Crystal record: Mo2Sn2C (P63/mmc)

This crystal was built from Mo2Ga2C (P63/mmc) by replacing Ga by Sn.

How was it computed?
The geometry is from r2SCAN (VASP, 520 eV cutoff) under symmetry constraints. Values from PBEsol (GPAW) and BEEF-vdW (VASP) follow a separate relaxation.

Computing times, on virtual CPUs of a shared Intel Xeon server
Method | k-points | One run
r2SCAN (VASP) | 12×12×2 | not given
r2SCAN (GPAW) | 12×12×2 | 3 min on 8 CPUs
PBEsol (GPAW) | 12×12×2 | 97 s on 6 CPUs
BEEF-vdW (VASP) | 12×12×2 | not given
One run is the wall time to compute the 10-atom cell from scratch, at fixed geometry with those k-points, plus any analysis of its bands, orbitals and charges, which differs between methods.

The formation energy's elemental references include diamond-cubic C. BEEF-vdW is a GGA with nonlocal correlation for dispersion forces, fitted with surface chemistry in mind. The density of states is a broadened average over interpolated bands, and can be 20% or more from the value at the Fermi level itself.

What does the calculation predict?
Property | Method and value
Formation energy (eV/atom) | r2SCAN gives 0.070, PBEsol gives −0.026, BEEF-vdW gives 0.076
Volume per atom (Å³) | r2SCAN gives 17.09, PBEsol gives 16.64, BEEF-vdW gives 17.46
Density of states at E_F (states/eV per atom) | r2SCAN gives 0.47, PBEsol gives 0.50, BEEF-vdW gives 0.56

It has no band gap in r2SCAN, and the states at the Fermi level are mainly Mo d. The machine-learned potential PET-OMAD-S has no result, as it relaxes the crystal to another structure.

What is known of its stability?
In r2SCAN it is unstable against its elements.

Where are the atoms?
data_Mo2Sn2C
_symmetry_space_group_name_H-M 'P63/mmc'
_symmetry_Int_Tables_number 194
_cell_length_a 3.291
_cell_length_b 3.291
_cell_length_c 18.23
_cell_angle_alpha 90
_cell_angle_beta 90
_cell_angle_gamma 120
loop_
_atom_site_label
_atom_site_fract_x
_atom_site_fract_y
_atom_site_fract_z
C1 0 0 0
Sn1 0.6667 0.3333 0.1729
Mo1 0.3333 0.6667 0.0575